Eu4BC4 (Pbam)

The starting structure is that of Y4C5 (Pbam), with Y replaced by Eu, and the C on one of its sites replaced by B.

VASP relaxed the atoms and the lattice in PBE+U, with PBE PAW potentials (B, C, Eu), a 520 eV cutoff, Gaussian smearing of 0.1 eV, U = 6 eV on Eu f and 4×2×7 k-points along the computed cell's own vectors. The spins are collinear and spin–orbit coupling is left out, so no moment has an orbital part. An atom's moment is the part within a sphere round it, so the atoms' moments needn't add up to the cell's.

Computing times, on virtual CPUs of a shared server
Method | k-points | Work | Runs | Total CPU time
PBE+U (VASP) | 4×2×7 | 1 cell of 18 atoms, relaxed | 5 | 68 h
A total includes any relaxation, mostly from another method's geometry, and further runs for band edges, spin states, other properties or references, whose cells and meshes can differ.

The PBE+U formation energy is against the pure elements, each relaxed by the same method, and has no fitted corrections. In a test on known compounds, such values lay typically 0.05 eV per atom from measured enthalpies, and over 0.18 in one case of ten.

The crystal is orthorhombic (Pbam). Its 18-atom cell in extended XYZ format, in Å:
18
Lattice="7.4664 0 0 0 12.6412 0 0 0 4.1027" pbc="T T T"
B 3.733 6.321 2.051
B 0 0 2.051
C 2.573 9.471 0
C 4.894 3.17 0
C 6.306 9.491 0
C 1.161 3.15 0
C 3.1 10.637 0
C 4.367 2.004 0
C 0.633 4.316 0
C 6.833 8.325 0
Eu 1.791 6.862 0
Eu 5.675 5.779 0
Eu 5.524 12.1 0
Eu 1.942 0.541 0
Eu 0.756 10.026 2.051
Eu 6.71 2.615 2.051
Eu 4.49 8.936 2.051
Eu 2.977 3.705 2.051

Spin moments in μB, in the same order of atoms:
PBE+U: 0.26 0.26 −0.01 −0.01 −0.01 −0.01 −0.01 −0.01 −0.01 −0.01 6.75 6.75 6.75 6.75 6.79 6.79 6.79 6.79

Net spin moment of the 18-atom cell: PBE+U gives 59.38 μB
Formation energy: PBE+U gives 0.177 eV/atom
Volume: PBE+U gives 21.51 Å³ per atom

In PBE+U the state given has parallel spins, and no gap or one of under 0.1 eV. Its spins started with sizes of 7 μB on Eu. The crystal was relaxed from a start with parallel spins. No other order was tried, so the true one is left open. The relaxation kept the symmetry of the atoms and their starting spins. Any distortions of under 0.02 Å were then averaged out.

As the formation energy is positive, the crystal is unstable against its elements in this method.